Relaxed structures: CsCdBr3

In CsCdBr3, one Cd atom in 6 was replaced by In or Sb. All runs used one cell of 30 atoms, in which the atoms and the lattice relaxed.

In substituting for Cd in CsCdBr3 (P63/mmc), 1 in 6, spin-polarized, relaxed in r2SCAN (VASP):
{"group": "R-3", "cell": {"a": 13.455, "c": 20.45}, "sites": [["Br", "18f", 0.0002, 0.1653, 0.4173], ["Br", "18f", 0.0002, 0.832, 0.9115], ["Br", "18f", 0.0003, 0.1652, 0.7481], ["Cd", "3b", 0, 0, 0.5], ["Cd", "6c", 0, 0, 0.169], ["Cd", "6c", 0, 0, 0.3345], ["Cs", "18f", 0.0003, 0.6653, 0.0837], ["In", "3a", 0, 0, 0]]}

Sb substituting for Cd in CsCdBr3 (P63/mmc), 1 in 6, spin-polarized, relaxed in r2SCAN (VASP):
{"group": "R-3", "cell": {"a": 13.419, "c": 20.824}, "sites": [["Br", "18f", 0.0002, 0.1655, 0.7437], ["Br", "18f", 0.0006, 0.8347, 0.5812], ["Br", "18f", 0.0012, 0.8334, 0.9046], ["Cd", "3b", 0, 0, 0.5], ["Cd", "6c", 0, 0, 0.1746], ["Cd", "6c", 0, 0, 0.3374], ["Cs", "18f", 0.0011, 0.6654, 0.0835], ["Sb", "3a", 0, 0, 0]]}
